Relaxed structures: In6GaAlN8

Biaxial strain was applied to In6GaAlN8 in the (001) plane. Positive strain is tensile. Indices refer to the conventional cell of the ordered crystal (Pm). On the hexagonal axes of the simpler crystal in which Al and Ga aren't told apart, (001) is of the type {0001}. The atoms and the rest of the lattice relaxed, so that the only stress is the imposed one.

In6GaAlN8 (Pm), relaxed in PBE (VASP):
{"group": "Pm", "cell": {"a": 6.025, "b": 3.477, "c": 11.339, "beta": 90.01}, "sites": [["Al", "1a", 0.0005, 0, 0.7538], ["Ga", "1b", 0.4987, 0.5, 0.7536], ["In", "1a", 0.3315, 0, 0.9907], ["In", "1a", 0.3327, 0, 0.5107], ["In", "1a", 0.9994, 0, 0.2505], ["In", "1b", 0.5007, 0.5, 0.2505], ["In", "1b", 0.8342, 0.5, 0.5122], ["In", "1b", 0.835, 0.5, 0.9893], ["N", "1a", 0.3241, 0, 0.7051], ["N", "1a", 0.333, 0, 0.1828], ["N", "1a", 0.9993, 0, 0.4423], ["N", "1a", 0, 0, 0.9201], ["N", "1b", 0.4999, 0.5, 0.925], ["N", "1b", 0.5009, 0.5, 0.4431], ["N", "1b", 0.8336, 0.5, 0.1815], ["N", "1b", 0.8432, 0.5, 0.7071]]}

In6GaAlN8 (Pm), -0.5% biaxial strain in the (001) plane, relaxed in PBE (VASP):
{"group": "Pm", "cell": {"a": 5.994, "b": 3.46, "c": 11.375, "beta": 90.01}, "sites": [["Al", "1a", 0.0004, 0, 0.7539], ["Ga", "1b", 0.4989, 0.5, 0.7537], ["In", "1a", 0.3315, 0, 0.9912], ["In", "1a", 0.3327, 0, 0.5113], ["In", "1a", 0.9994, 0, 0.251], ["In", "1b", 0.5007, 0.5, 0.251], ["In", "1b", 0.8342, 0.5, 0.5127], ["In", "1b", 0.835, 0.5, 0.9897], ["N", "1a", 0.3242, 0, 0.7049], ["N", "1a", 0.3329, 0, 0.1823], ["N", "1a", 0.9993, 0, 0.442], ["N", "1a", 0, 0, 0.9196], ["N", "1b", 0.4999, 0.5, 0.9245], ["N", "1b", 0.501, 0.5, 0.4427], ["N", "1b", 0.8336, 0.5, 0.1811], ["N", "1b", 0.843, 0.5, 0.7069]]}

In6GaAlN8 (Pm), -1% biaxial strain in the (001) plane, relaxed in PBE (VASP):
{"group": "Pm", "cell": {"a": 5.964, "b": 3.443, "c": 11.412, "beta": 90.01}, "sites": [["Al", "1a", 0.0004, 0, 0.754], ["Ga", "1b", 0.499, 0.5, 0.7539], ["In", "1a", 0.3315, 0, 0.9916], ["In", "1a", 0.3328, 0, 0.5118], ["In", "1a", 0.9994, 0, 0.2515], ["In", "1b", 0.5006, 0.5, 0.2515], ["In", "1b", 0.8342, 0.5, 0.5132], ["In", "1b", 0.835, 0.5, 0.9902], ["N", "1a", 0.3244, 0, 0.7046], ["N", "1a", 0.3329, 0, 0.1819], ["N", "1a", 0.9993, 0, 0.4416], ["N", "1a", 0, 0, 0.919], ["N", "1b", 0.4999, 0.5, 0.924], ["N", "1b", 0.501, 0.5, 0.4423], ["N", "1b", 0.8336, 0.5, 0.1807], ["N", "1b", 0.8428, 0.5, 0.7066]]}

In6GaAlN8 (Pm), -1.5% biaxial strain in the (001) plane, relaxed in PBE (VASP):
{"group": "Pm", "cell": {"a": 5.934, "b": 3.425, "c": 11.448, "beta": 90.01}, "sites": [["Al", "1a", 0.0003, 0, 0.7541], ["Ga", "1b", 0.4991, 0.5, 0.7541], ["In", "1a", 0.3315, 0, 0.992], ["In", "1a", 0.3328, 0, 0.5123], ["In", "1a", 0.9994, 0, 0.252], ["In", "1b", 0.5006, 0.5, 0.252], ["In", "1b", 0.8341, 0.5, 0.5137], ["In", "1b", 0.835, 0.5, 0.9907], ["N", "1a", 0.3245, 0, 0.7044], ["N", "1a", 0.3329, 0, 0.1815], ["N", "1a", 0.9993, 0, 0.4412], ["N", "1a", 0, 0, 0.9185], ["N", "1b", 0.4999, 0.5, 0.9235], ["N", "1b", 0.501, 0.5, 0.4419], ["N", "1b", 0.8336, 0.5, 0.1803], ["N", "1b", 0.8426, 0.5, 0.7064]]}

In6GaAlN8 (Pm), -1.5% biaxial strain in the (001) plane, other dimensions held, relaxed in PBE (VASP):
{"group": "Pm", "cell": {"a": 5.934, "b": 3.425, "c": 11.339, "beta": 90.01}, "sites": [["Al", "1a", 0.0003, 0, 0.7538], ["Ga", "1b", 0.4991, 0.5, 0.7536], ["In", "1a", 0.3315, 0, 0.9916], ["In", "1a", 0.3328, 0, 0.5119], ["In", "1a", 0.9994, 0, 0.2516], ["In", "1b", 0.5006, 0.5, 0.2515], ["In", "1b", 0.8341, 0.5, 0.5133], ["In", "1b", 0.835, 0.5, 0.9902], ["N", "1a", 0.3245, 0, 0.7048], ["N", "1a", 0.3329, 0, 0.1819], ["N", "1a", 0.9993, 0, 0.4416], ["N", "1a", 0, 0, 0.919], ["N", "1b", 0.5, 0.5, 0.9239], ["N", "1b", 0.501, 0.5, 0.4423], ["N", "1b", 0.8336, 0.5, 0.1807], ["N", "1b", 0.8426, 0.5, 0.7068]]}
